Relaxed structures: Pb7STe6

In Pb7STe6, one Pb atom in 14 (site 4 of 4) was replaced by Na, Al or In. All runs used one cell of 28 atoms, in which the atoms and the lattice relaxed.

Pb7STe6 (P-1), relaxed in r2SCAN:
{"group": "P-1", "cell": {"a": 4.565, "b": 7.903, "c": 13.681, "alpha": 95.61, "beta": 90.0, "gamma": 106.75}, "sites": [["Pb", "1f", 0.5, 0, 0.5], ["Pb", "2i", 0.0735, 0.1467, 0.7994], ["Pb", "2i", 0.213, 0.4262, 0.3562], ["Pb", "2i", 0.3712, 0.7421, 0.9361], ["S", "1a", 0, 0, 0], ["Te", "2i", 0.1426, 0.2854, 0.5777], ["Te", "2i", 0.2755, 0.551, 0.1388], ["Te", "2i", 0.4333, 0.8666, 0.7173]]}

Pb7STe6 (P-1), relaxed in PBEsol:
{"group": "P-1", "cell": {"a": 4.501, "b": 7.791, "c": 13.489, "alpha": 95.58, "beta": 90.0, "gamma": 106.74}, "sites": [["Pb", "1f", 0.5, 0, 0.5], ["Pb", "2i", 0.0747, 0.1488, 0.8002], ["Pb", "2i", 0.2117, 0.4236, 0.3571], ["Pb", "2i", 0.3722, 0.7437, 0.9369], ["S", "1a", 0, 0, 0], ["Te", "2i", 0.1426, 0.2853, 0.5784], ["Te", "2i", 0.2744, 0.549, 0.1387], ["Te", "2i", 0.4337, 0.8674, 0.7172]]}

Pb7STe6 (P-1), relaxed in HSE06:
{"group": "P-1", "cell": {"a": 4.553, "b": 7.886, "c": 13.647, "alpha": 95.59, "beta": 90.0, "gamma": 106.76}, "sites": [["Pb", "1f", 0.5, 0, 0.5], ["Pb", "2i", 0.0728, 0.1462, 0.7994], ["Pb", "2i", 0.2133, 0.4265, 0.3564], ["Pb", "2i", 0.3703, 0.7414, 0.9359], ["S", "1a", 0, 0, 0], ["Te", "2i", 0.1426, 0.2852, 0.5778], ["Te", "2i", 0.2758, 0.5512, 0.1389], ["Te", "2i", 0.4331, 0.8663, 0.717]]}

Na substituting for Pb (site 4 of 4) in Pb7STe6 (P-1), 1 in 14, relaxed in r2SCAN:
28
Lattice="-7.6113 2.2909 -0.0125 -0.0323 9.0566 0.0184 1.3357 4.496 -13.5702" pbc="T T T"
Na -4.557 9.05 -12.777
Pb -4.476 13.61 -12.71
Te -2.191 6.771 -11.676
Te -2.187 11.264 -11.675
Pb -0.15 4.504 -10.834
Pb -0.103 9.036 -10.813
Te -5.542 9.043 -9.751
Te -5.593 13.564 -9.704
Pb -3.553 11.302 -8.753
Pb -3.55 6.802 -8.732
Te -1.352 4.502 -7.833
Te -1.362 9.03 -7.823
Pb -6.924 9.063 -6.872
Pb 0.644 2.261 -6.793
Te -4.841 6.784 -5.757
Te -4.855 11.315 -5.773
Pb -2.826 4.538 -4.756
Pb -2.832 9.07 -4.815
Te -0.623 6.776 -3.862
Te -0.615 2.251 -3.843
Pb -6.33 6.844 -2.635
Pb -6.308 11.336 -2.626
Te -4.025 9.082 -1.887
Te -4.049 4.517 -1.847
Pb -2.01 2.362 -0.879
Pb -1.866 6.809 -0.841
S -7.606 6.912 -0.048
S -7.574 11.204 -0.03

Na substituting for Pb (site 4 of 4) in Pb7STe6 (P-1), 1 in 14, relaxed in PBEsol:
28
Lattice="-7.4845 2.2447 -0.0199 -0.022 8.9062 0.019 1.3047 4.4214 -13.3864" pbc="T T T"
Na -4.474 8.882 -12.604
Pb -4.343 13.366 -12.531
Te -2.218 6.68 -11.531
Te -2.225 11.093 -11.53
Pb -0.134 4.434 -10.741
Pb -0.051 8.881 -10.733
Te -5.502 8.896 -9.626
Te -5.55 13.351 -9.582
Pb -3.472 6.673 -8.624
Pb -3.489 11.118 -8.632
Te -1.373 4.435 -7.719
Te -1.376 8.892 -7.725
Pb -6.819 8.907 -6.769
Pb 0.644 2.216 -6.695
Te -4.802 6.678 -5.654
Te -4.81 11.128 -5.663
Pb -2.722 8.9 -4.776
Pb -2.753 4.456 -4.707
Te -0.626 2.22 -3.791
Te -0.619 6.666 -3.803
Pb -6.121 6.686 -2.628
Pb -6.149 11.147 -2.623
Te -3.959 8.926 -1.861
Te -3.97 4.435 -1.811
Pb -1.848 2.249 -0.83
Pb -1.827 6.677 -0.835
S -0.021 4.51 0.006
S -0.036 8.842 0.004

Na substituting for Pb (site 4 of 4) in Pb7STe6 (P-1), 1 in 14, relaxed in HSE06:
28
Lattice="-7.6101 2.2761 -0.0039 -0.0225 9.0311 0.0337 1.349 4.4617 -13.5003" pbc="T T T"
Na -4.54 8.993 -12.706
Pb -4.48 13.521 -12.621
Te -2.167 6.73 -11.594
Te -2.147 11.229 -11.605
Pb -0.134 4.474 -10.749
Pb -0.116 8.99 -10.719
Te -5.518 9.004 -9.694
Te -5.567 13.506 -9.615
Pb -3.551 6.766 -8.672
Pb -3.534 11.241 -8.696
Te -1.339 4.482 -7.785
Te -1.339 8.995 -7.766
Pb -6.91 9.016 -6.832
Pb 0.65 2.249 -6.748
Te -4.826 6.757 -5.71
Te -4.834 11.277 -5.726
Pb -2.835 9.035 -4.766
Pb -2.81 4.511 -4.735
Te -0.612 2.241 -3.811
Te -0.605 6.757 -3.846
Pb -6.336 6.812 -2.62
Pb -6.292 11.285 -2.598
Te -4.014 9.054 -1.85
Te -4.032 4.493 -1.839
Pb -2.027 2.334 -0.873
Pb -1.863 6.777 -0.841
S -7.589 6.907 -0.049
S -7.561 11.143 -0.024

In substituting for Pb (site 4 of 4) in Pb7STe6 (P-1), 1 in 14, relaxed in r2SCAN:
28
Lattice="-7.5514 2.2877 0.0071 -0.0074 9.1262 0.0056 1.3791 4.5536 -13.5536" pbc="T T T"
S -6.089 11.221 -13.533
In -4.4 9.147 -12.698
Pb -4.259 13.722 -12.651
Te -2.219 6.852 -11.691
Te -2.232 11.377 -11.695
Pb -0.135 4.573 -10.803
Pb 0 9.12 -10.82
Te -5.532 9.105 -9.8
Te -5.559 13.686 -9.731
Pb -3.458 6.85 -8.721
Pb -3.504 11.402 -8.714
Te -1.347 9.113 -7.853
Te -1.353 4.551 -7.826
Pb -6.855 4.566 -6.768
Pb 0.686 6.843 -6.797
Te -4.806 6.837 -5.732
Te -4.801 11.4 -5.73
Pb -2.78 4.57 -4.772
Pb -2.717 9.127 -4.828
Te -0.606 2.268 -3.847
Te -0.609 6.837 -3.835
Pb -6.156 6.842 -2.679
Pb -6.223 11.434 -2.661
Te -3.943 9.087 -1.884
Te -3.993 4.582 -1.797
Pb -1.944 6.842 -0.867
Pb -1.791 2.284 -0.832
S -7.434 2.468 -0.004

In substituting for Pb (site 4 of 4) in Pb7STe6 (P-1), 1 in 14, relaxed in PBEsol:
28
Lattice="-7.4432 2.2518 -0.0005 -0.0094 8.9763 0.0091 1.3432 4.4732 -13.3607" pbc="T T T"
S -6.05 6.822 -13.343
S -6.061 11.126 -13.342
In -4.317 8.972 -12.522
Pb -4.254 13.467 -12.498
Te -2.234 6.756 -11.52
Te -2.236 11.18 -11.529
Pb -0.12 4.491 -10.708
Pb -0.034 8.966 -10.694
Te -5.486 8.956 -9.662
Te -5.517 13.474 -9.579
Pb -3.436 6.727 -8.591
Pb -3.463 11.215 -8.603
Te -1.36 4.476 -7.712
Te -1.354 8.971 -7.732
Pb 0.671 2.236 -6.677
Pb -6.767 8.976 -6.713
Te -4.76 6.732 -5.631
Te -4.761 11.215 -5.624
Pb -2.663 8.974 -4.77
Pb -2.702 4.487 -4.73
Te -0.608 2.238 -3.775
Te -0.609 6.726 -3.777
Pb -6.05 6.731 -2.661
Pb -6.057 11.229 -2.654
Te -3.934 4.504 -1.766
Te -3.884 8.956 -1.842
Pb -1.789 2.241 -0.825
Pb -1.788 6.723 -0.819

In substituting for Pb (site 4 of 4) in Pb7STe6 (P-1), 1 in 14, relaxed in HSE06:
28
Lattice="-7.5296 2.2856 0.0067 -0.0091 9.112 0.0099 1.3716 4.5399 -13.5275" pbc="T T T"
In -4.394 9.142 -12.67
Pb -4.271 13.712 -12.62
Te -2.213 6.822 -11.671
Te -2.244 11.347 -11.682
Pb -0.119 4.563 -10.775
Pb -0.021 9.103 -10.77
Te -5.513 9.088 -9.786
Te -5.545 13.65 -9.709
Pb -3.445 6.832 -8.694
Pb -3.493 11.389 -8.693
Te -1.344 4.54 -7.815
Te -1.339 9.09 -7.842
Pb 0.682 6.83 -6.787
Pb -6.831 4.563 -6.747
Te -4.786 6.819 -5.73
Te -4.785 11.376 -5.723
Pb -2.774 4.566 -4.758
Pb -2.722 9.107 -4.807
Te -0.604 2.258 -3.845
Te -0.605 6.816 -3.837
Pb -6.164 6.828 -2.653
Pb -6.219 11.423 -2.645
Te -3.934 9.075 -1.884
Te -3.978 4.562 -1.799
Pb -1.988 6.849 -0.873
Pb -1.793 2.29 -0.823
S -7.375 2.482 0.006
S -7.415 6.636 0.005
